Relaxed structures: CuGeAl2S5

In CuGeAl2S5, every Ge atom was replaced by Sn or Pb. Each began in the structure of CuGeAl2S5, and the atoms and the lattice relaxed within its symmetry.

CuGeAl2S5 (P3m1), unstable to distortion according to a learned potential, relaxed in rev-vdW-DF2 (Quantum ESPRESSO):
{"group": "P3m1", "cell": {"a": 3.53, "c": 14.661}, "sites": [["Al", "1b", "1/3", "2/3", 0.3151], ["Al", "1b", "1/3", "2/3", 0.6771], ["Cu", "1a", 0, 0, 0.1122], ["Ge", "1c", "2/3", "1/3", 0.9062], ["S", "1a", 0, 0, 0.3915], ["S", "1a", 0, 0, 0.7893], ["S", "1b", "1/3", "2/3", 0.0075], ["S", "1c", "2/3", "1/3", 0.1998], ["S", "1c", "2/3", "1/3", 0.6011]]}

CuSnAl2S5 (P3m1), held on the lattice of CuGeAl2S5, relaxed in rev-vdW-DF2 (Quantum ESPRESSO) (doubtful):
{"group": "P3m1", "cell": {"a": 3.531, "c": 14.675}, "sites": [["Al", "1b", "1/3", "2/3", 0.3219], ["Al", "1b", "1/3", "2/3", 0.6633], ["Cu", "1a", 0, 0, 0.1225], ["S", "1a", 0, 0, 0.3977], ["S", "1a", 0, 0, 0.7717], ["S", "1b", "1/3", "2/3", 0.0218], ["S", "1c", "2/3", "1/3", 0.2092], ["S", "1c", "2/3", "1/3", 0.5877], ["Sn", "1c", "2/3", "1/3", 0.9043]]}
